Relaxed structures: Au7AgIn6Sn2

In Au7AgIn6Sn2, one Sn atom in 4 (next to 2 Ag and 5 Au) was replaced by Zn, Ga or Bi. All runs used one cell of 32 atoms, in which the atoms and the lattice relaxed.

Au7AgIn6Sn2 (Pmm2), relaxed in r2SCAN:
{"group": "Pmm2", "cell": {"a": 3.765, "b": 8.585, "c": 10.55}, "sites": [["Ag", "1a", 0, 0, 0.411], ["Au", "1b", 0, 0.5, 0.4067], ["Au", "1c", 0.5, 0, 0.9089], ["Au", "1d", 0.5, 0.5, 0.9063], ["Au", "2g", 0, 0.2491, 0.5929], ["Au", "2h", 0.5, 0.251, 0.0893], ["In", "1a", 0, 0, 0.1438], ["In", "1b", 0, 0.5, 0.1423], ["In", "2g", 0, 0.2491, 0.8593], ["In", "2h", 0.5, 0.2537, 0.3544], ["Sn", "1c", 0.5, 0, 0.6459], ["Sn", "1d", 0.5, 0.5, 0.6433]]}

Au7AgIn6Sn2 (Pmm2), relaxed in PBEsol:
{"group": "Pmm2", "cell": {"a": 3.694, "b": 8.576, "c": 10.475}, "sites": [["Ag", "1a", 0, 0, 0.4121], ["Au", "1b", 0, 0.5, 0.4085], ["Au", "1c", 0.5, 0, 0.911], ["Au", "1d", 0.5, 0.5, 0.909], ["Au", "2g", 0, 0.249, 0.5902], ["Au", "2h", 0.5, 0.2507, 0.0882], ["In", "1a", 0, 0, 0.145], ["In", "1b", 0, 0.5, 0.1435], ["In", "2g", 0, 0.2494, 0.8577], ["In", "2h", 0.5, 0.2524, 0.3538], ["Sn", "1c", 0.5, 0, 0.6469], ["Sn", "1d", 0.5, 0.5, 0.6445]]}

Au7AgIn6Sn2 (Pmm2), relaxed in HSE06:
{"group": "Pmm2", "cell": {"a": 3.681, "b": 8.917, "c": 10.401}, "sites": [["Ag", "1c", 0.5, 0, 0.4128], ["Au", "1a", 0, 0, 0.9146], ["Au", "1b", 0, 0.5, 0.911], ["Au", "1d", 0.5, 0.5, 0.4121], ["Au", "2g", 0, 0.2518, 0.0861], ["Au", "2h", 0.5, 0.2476, 0.5881], ["In", "1c", 0.5, 0, 0.1432], ["In", "1d", 0.5, 0.5, 0.1442], ["In", "2g", 0, 0.2548, 0.3536], ["In", "2h", 0.5, 0.249, 0.8569], ["Sn", "1a", 0, 0, 0.6486], ["Sn", "1b", 0, 0.5, 0.6441]]}

Zn substituting for Sn (next to 2 Ag and 5 Au) in Au7AgIn6Sn2 (Pmm2), 1 in 4, relaxed in r2SCAN:
32
Lattice="7.3365 0 0 0 -8.5359 0 -3.6683 0 -10.6813" pbc="T T T"
Au -1.834 -4.268 -9.782
Au 1.834 0 -9.717
Au 1.834 -4.268 -9.616
Au -1.834 0 -9.583
In -0.01 -6.428 -9.136
In 3.678 -6.428 -9.136
In -0.01 -2.108 -9.136
In 3.678 -2.108 -9.136
Sn -1.834 -4.268 -6.996
Zn -1.834 0 -6.941
Sn 1.834 0 -6.884
Sn 1.834 -4.268 -6.829
Au -0.102 -6.443 -6.334
Au 3.77 -6.443 -6.334
Au -0.102 -2.093 -6.334
Au 3.77 -2.093 -6.334
Ag -0.349 0 -4.443
Ag 4.017 0 -4.443
Au 0.29 -4.268 -4.293
Au 3.378 -4.268 -4.293
In 1.834 -6.65 -3.798
In 5.502 -6.125 -3.773
In 5.502 -2.411 -3.773
In 1.834 -1.886 -3.798
In -0.043 0 -1.598
In 3.711 0 -1.598
In 0.03 -4.268 -1.507
In 3.638 -4.268 -1.507
Au 1.834 -6.467 -0.972
Au 5.502 -6.369 -0.951
Au 5.502 -2.167 -0.951
Au 1.834 -2.069 -0.972

Zn substituting for Sn (next to 2 Ag and 5 Au) in Au7AgIn6Sn2 (Pmm2), 1 in 4, relaxed in PBEsol:
32
Lattice="7.1956 0 0 0 -8.5738 0 -3.5978 0 -10.5411" pbc="T T T"
Au -1.799 -4.287 -9.659
Au 1.799 0 -9.613
Au 1.799 -4.287 -9.54
Au -1.799 0 -9.498
In -0.011 -6.455 -9.003
In 3.609 -6.455 -9.003
In -0.011 -2.118 -9.003
In 3.609 -2.118 -9.003
Sn -1.799 -4.287 -6.875
Zn -1.799 0 -6.858
Sn 1.799 -4.287 -6.773
Sn 1.799 0 -6.794
Au -0.109 -6.476 -6.219
Au 3.707 -6.476 -6.219
Au -0.109 -2.098 -6.219
Au 3.707 -2.098 -6.219
Ag -0.339 0 -4.387
Ag 3.937 0 -4.387
Au 0.287 -4.287 -4.275
Au 3.311 -4.287 -4.275
In 1.799 -6.68 -3.757
In 1.799 -1.894 -3.757
In 5.397 -6.167 -3.715
In 5.397 -2.407 -3.715
In -0.04 0 -1.573
In 3.637 0 -1.573
In 0.033 -4.287 -1.508
In 3.565 -4.287 -1.508
Au 1.799 -6.489 -0.943
Au 5.397 -6.4 -0.922
Au 5.397 -2.174 -0.922
Au 1.799 -2.085 -0.943

Zn substituting for Sn (next to 2 Ag and 5 Au) in Au7AgIn6Sn2 (Pmm2), 1 in 4, relaxed in HSE06:
32
Lattice="7.2336 0 0 0 -8.7678 0 -3.6168 0 -10.5649" pbc="T T T"
Au -1.808 -4.384 -9.69
Au 1.808 -4.384 -9.567
Au -1.808 0 -9.564
Au 1.808 0 -9.638
In -0.014 -6.609 -9.019
In 3.63 -6.609 -9.019
In -0.014 -2.159 -9.019
In 3.63 -2.159 -9.019
Sn -1.808 -4.384 -6.892
Zn -1.808 0 -6.909
Sn 1.808 -4.384 -6.793
Sn 1.808 0 -6.805
Au -0.11 -6.613 -6.226
Au 3.727 -6.613 -6.226
Au -0.11 -2.155 -6.226
Au 3.727 -2.155 -6.226
Ag -0.319 0 -4.412
Ag 3.936 0 -4.412
Au 0.266 -4.384 -4.299
Au 3.35 -4.384 -4.299
In 1.808 -6.795 -3.761
In 1.808 -1.973 -3.761
In 5.425 -6.325 -3.706
In 5.425 -2.443 -3.706
In -0.035 0 -1.568
In 3.651 0 -1.568
In 0.024 -4.384 -1.515
In 3.593 -4.384 -1.515
Au 1.808 -6.622 -0.938
Au 5.425 -6.545 -0.902
Au 5.425 -2.222 -0.902
Au 1.808 -2.146 -0.938

Ga substituting for Sn (next to 2 Ag and 5 Au) in Au7AgIn6Sn2 (Pmm2), 1 in 4, relaxed in r2SCAN:
32
Lattice="7.401 0 0 0 -8.4756 0 -3.7005 0 -10.7082" pbc="T T T"
Au -1.85 -4.238 -9.787
Au 1.85 0 -9.743
Au 1.85 -4.238 -9.64
Au -1.85 0 -9.593
In 0.001 -6.372 -9.171
In 3.699 -6.372 -9.171
In 0.001 -2.104 -9.171
In 3.699 -2.104 -9.171
Sn -1.85 -4.238 -7.002
Ga -1.85 0 -6.979
Sn 1.85 0 -6.916
Sn 1.85 -4.238 -6.849
Au -0.091 -6.4 -6.36
Au 3.791 -6.4 -6.36
Au -0.091 -2.075 -6.36
Au 3.791 -2.075 -6.36
Ag -0.326 0 -4.43
Ag 4.026 0 -4.43
Au 0.265 -4.238 -4.327
Au 3.436 -4.238 -4.327
In 1.85 -6.579 -3.79
In 5.551 -6.096 -3.772
In 5.551 -2.379 -3.772
In 1.85 -1.897 -3.79
In -0.043 0 -1.589
In 3.743 0 -1.589
In 0.037 -4.238 -1.529
In 3.663 -4.238 -1.529
Au 1.85 -6.421 -0.957
Au 5.551 -6.316 -0.955
Au 5.551 -2.159 -0.955
Au 1.85 -2.055 -0.957

Ga substituting for Sn (next to 2 Ag and 5 Au) in Au7AgIn6Sn2 (Pmm2), 1 in 4, relaxed in PBEsol:
32
Lattice="7.2507 0 0 0 -8.553 0 -3.6253 0 -10.5322" pbc="T T T"
Au -1.813 -4.277 -9.639
Au 1.813 0 -9.604
Au 1.813 -4.277 -9.54
Au -1.813 0 -9.475
In -0.001 -6.428 -9.008
In 3.626 -6.428 -9.008
In -0.001 -2.125 -9.008
In 3.626 -2.125 -9.008
Sn -1.813 -4.277 -6.858
Ga -1.813 0 -6.865
Sn 1.813 -4.277 -6.775
Sn 1.813 0 -6.796
Au -0.089 -6.46 -6.217
Au 3.714 -6.46 -6.217
Au -0.089 -2.093 -6.217
Au 3.714 -2.093 -6.217
Ag -0.328 0 -4.363
Ag 3.953 0 -4.363
Au 0.271 -4.277 -4.286
Au 3.355 -4.277 -4.286
In 1.813 -6.645 -3.743
In 5.438 -6.16 -3.714
In 5.438 -2.393 -3.714
In 1.813 -1.908 -3.743
In -0.037 0 -1.558
In 3.663 0 -1.558
In 0.037 -4.277 -1.513
In 3.588 -4.277 -1.513
Au 1.813 -6.473 -0.929
Au 5.438 -6.383 -0.927
Au 5.438 -2.17 -0.927
Au 1.813 -2.08 -0.929

Ga substituting for Sn (next to 2 Ag and 5 Au) in Au7AgIn6Sn2 (Pmm2), 1 in 4, relaxed in HSE06:
32
Lattice="7.2921 0 0 0 -8.8202 0 -3.646 0 -10.465" pbc="T T T"
Au -1.823 -4.41 -9.582
Au 1.823 0 -9.551
Au 1.823 -4.41 -9.486
Au -1.823 0 -9.464
In -0.006 -6.637 -8.953
In 3.652 -6.637 -8.953
In -0.006 -2.183 -8.953
In 3.652 -2.183 -8.953
Ga -1.823 0 -6.854
Sn -1.823 -4.41 -6.786
Sn 1.823 -4.41 -6.729
Sn 1.823 0 -6.742
Au -0.091 -6.668 -6.167
Au 3.737 -6.668 -6.167
Au -0.091 -2.152 -6.167
Au 3.737 -2.152 -6.167
Au 0.226 -4.41 -4.29
Au 3.42 -4.41 -4.29
Ag -0.312 0 -4.345
Ag 3.958 0 -4.345
In 1.823 -6.795 -3.731
In 5.469 -6.375 -3.678
In 5.469 -2.445 -3.678
In 1.823 -2.025 -3.731
In 0.025 -4.41 -1.505
In 3.621 -4.41 -1.505
In -0.023 0 -1.525
In 3.669 0 -1.525
Au 1.823 -6.653 -0.916
Au 5.469 -6.582 -0.892
Au 1.823 -2.167 -0.916
Au 5.469 -2.238 -0.892

Bi substituting for Sn (next to 2 Ag and 5 Au) in Au7AgIn6Sn2 (Pmm2), 1 in 4, relaxed in r2SCAN:
32
Lattice="7.5191 0 0 0 -8.6663 0 -3.7595 0 -10.5316" pbc="T T T"
Au 1.88 -4.333 -9.637
Au -1.88 0 -9.644
Au 1.88 0 -9.595
Au -1.88 -4.333 -9.508
In -0.002 -6.511 -9.043
In 3.761 -6.511 -9.043
In -0.002 -2.155 -9.043
In 3.761 -2.155 -9.043
Sn 1.88 -4.333 -6.881
Sn 1.88 0 -6.85
Sn -1.88 -4.333 -6.735
Bi -1.88 0 -6.733
Au 0.1 -6.464 -6.214
Au 3.66 -6.464 -6.214
Au 0.1 -2.202 -6.214
Au 3.66 -2.202 -6.214
Au -0.181 -4.333 -4.258
Au 3.941 -4.333 -4.258
Ag 0.26 0 -4.306
Ag 3.5 0 -4.306
In 5.639 -6.622 -3.766
In 5.639 -2.044 -3.766
In 1.88 -6.284 -3.724
In 1.88 -2.383 -3.724
In -0.024 -4.333 -1.482
In 3.783 -4.333 -1.482
In 0.016 0 -1.503
In 3.744 0 -1.503
Au 5.639 -6.527 -0.97
Au 5.639 -2.14 -0.97
Au 1.88 -6.457 -0.94
Au 1.88 -2.209 -0.94

Bi substituting for Sn (next to 2 Ag and 5 Au) in Au7AgIn6Sn2 (Pmm2), 1 in 4, relaxed in PBEsol:
32
Lattice="7.3621 0 0 0 -8.6594 0 -3.6811 0 -10.4582" pbc="T T T"
Au 1.841 -4.33 -9.582
Au -1.841 0 -9.592
Au 1.841 0 -9.553
Au -1.841 -4.33 -9.49
In -0.003 -6.502 -8.961
In 3.684 -6.502 -8.961
In -0.003 -2.157 -8.961
In 3.684 -2.157 -8.961
Sn 1.841 -4.33 -6.824
Sn 1.841 0 -6.824
Sn -1.841 -4.33 -6.728
Bi -1.841 0 -6.697
Au 0.1 -6.463 -6.136
Au 3.581 -6.463 -6.136
Au 0.1 -2.197 -6.136
Au 3.581 -2.197 -6.136
Ag 0.303 0 -4.287
Ag 3.378 0 -4.287
Au -0.249 -4.33 -4.243
Au 3.93 -4.33 -4.243
In 5.522 -6.677 -3.733
In 1.841 -6.243 -3.695
In 1.841 -2.416 -3.695
In 5.522 -1.982 -3.733
In -0.028 -4.33 -1.484
In 3.709 -4.33 -1.484
In 0.02 0 -1.509
In 3.661 0 -1.509
Au 1.841 -6.461 -0.928
Au 5.522 -6.521 -0.948
Au 1.841 -2.199 -0.928
Au 5.522 -2.138 -0.948

Bi substituting for Sn (next to 2 Ag and 5 Au) in Au7AgIn6Sn2 (Pmm2), 1 in 4, relaxed in HSE06:
32
Lattice="7.384 0 0 0 -8.9685 0 -3.692 0 -10.3806" pbc="T T T"
Au 1.846 -4.484 -9.513
Au -1.846 0 -9.539
Au 1.846 0 -9.521
Au -1.846 -4.484 -9.433
In 0.002 -6.733 -8.893
In 3.69 -6.733 -8.893
In 0.002 -2.236 -8.893
In 3.69 -2.236 -8.893
Sn 1.846 0 -6.797
Sn -1.846 -4.484 -6.674
Sn 1.846 -4.484 -6.736
Bi -1.846 0 -6.634
Au 0.111 -6.713 -6.087
Au 3.581 -6.713 -6.087
Au 0.111 -2.256 -6.087
Au 3.581 -2.256 -6.087
Au -0.192 -4.484 -4.262
Au 3.884 -4.484 -4.262
Ag 0.283 0 -4.264
Ag 3.409 0 -4.264
In 5.538 -6.838 -3.712
In 1.846 -6.489 -3.653
In 1.846 -2.48 -3.653
In 5.538 -2.13 -3.712
In -0.019 -4.484 -1.481
In 3.711 -4.484 -1.481
In 0.007 0 -1.481
In 3.685 0 -1.481
Au 1.846 -6.693 -0.888
Au 5.538 -6.734 -0.921
Au 1.846 -2.276 -0.888
Au 5.538 -2.235 -0.921
